Ni7GeSi6 (P4/mmm)

Ni7GeSi6 was modelled from Co7GeSi6 (P4/mmm; itself made from CoSi by substitution) by replacing Co by Ni.

The geometry is from PBEsol (VASP, 500 eV cutoff) under symmetry constraints. Values from the machine-learned potential MACE-MPA-0 follow a separate relaxation.

Computing times, on virtual CPUs of a shared Intel Xeon server
Method | k-points | One run
PBEsol (VASP) | 11×11×2 | 2.1 min on 4 CPUs
r2SCAN (VASP) | 11×11×2 | 4.5 min on 6 CPUs
MACE-MPA-0 | n/a | under 1 s on 1 CPU
One run is the wall time to compute the 14-atom cell from scratch, at fixed geometry with those k-points, plus any analysis of its bands, orbitals and charges, which differs between methods.

A machine-learned potential finds that this structure, once disturbed, distorts and gains at least 37 meV per atom. The properties listed below are for a state with no moment on Ni. The density of states is a broadened average over interpolated bands, and can be 20% or more from the value at the Fermi level itself.

{"space_group": "P4/mmm (No. 123)", "abc_angstrom": [2.785, 2.785, 20.526], "angles": [90, 90, 90], "sites": [["Si", "2h", 0.5, 0.5, 0.1534], ["Si", "2h", 0.5, 0.5, 0.2916], ["Si", "2h", 0.5, 0.5, 0.4304], ["Ni", "2g", 0, 0, 0.2253], ["Ni", "2g", 0, 0, 0.0929], ["Ni", "2g", 0, 0, 0.3618], ["Ni", "1b", 0, 0, 0.5], ["Ge", "1c", 0.5, 0.5, 0]]}

Formation energy (eV/atom): PBEsol gives −0.364, MACE-MPA-0 gives −0.265
Volume per atom (Å³): PBEsol gives 11.38, MACE-MPA-0 gives 11.62
Density of states within 0.4 eV of E_F (states/eV per atom): PBEsol gives 0.34

It has no band gap in PBEsol.

At 0 K, MACE-MPA-0 finds a vibration that is very soft or unstable.